Crystal record: Ta5TiC3N3 (Imm2)

Ta5TiC3N3 was derived from Ta5NbC3N3 (Imm2; itself made from TaN by substitution) by replacing Nb by Ti.

VASP relaxed the cell in PBEsol, with PBE PAW potentials (C, N, Ti_sv, Ta_pv), a 520 eV cutoff, Gaussian smearing of 0.1 eV. A copy was also relaxed with the machine-learned potential PET-OMat-S.

Computing times, on virtual CPUs of a shared server
Method | k-points | One run
PBEsol (VASP) | 8×8×8 | 3 min on 4 CPUs
PET-OMat-S | n/a | under 1 s on 1 CPU
One run is the wall time to compute the 12-atom cell from scratch, at fixed geometry with those k-points, plus any analysis of its bands, orbitals and charges, which differs between methods.

The density of states is a broadened average over interpolated bands, and can be 20% or more from the value at the Fermi level itself. The formation energy's elemental references include diamond-cubic C.

Formation energy (eV/atom): PBEsol gives −0.793, PET-OMat-S gives −0.763
Volume per atom (Å³): PBEsol gives 11.55, PET-OMat-S gives 11.78
Bulk modulus (GPa): PET-OMat-S gives 275
Density of states within 0.4 eV of E_F (states/eV per atom): PBEsol gives 0.44

It has no band gap in PBEsol, and the states at the Fermi level are mainly Ta d and Ti d.

At 0 K, PET-OMat-S finds no imaginary vibration at the zone centre.

The crystal is orthorhombic (Imm2). Its primitive cell in POSCAR format:
Ta5TiC3N3
1.0
-2.9214 -4.5351 -2.6143
2.9214 4.5351 -2.6143
2.9214 -4.5351 2.6143
C N Ti Ta
3 3 1 5
Direct
0.6081 0.8044 0.8036
0.4012 0.9012 0.5
0.0008 0.8044 0.1964
0.3912 0.3912 0
0.0002 0.3034 0.6968
0.6066 0.3034 0.3032
0.9877 0.4877 0.5
0.0051 0.0051 0
0.6667 0.248 0.9151
0.3328 0.7516 0.0849
0.6667 0.7516 0.4188
0.3328 0.248 0.5812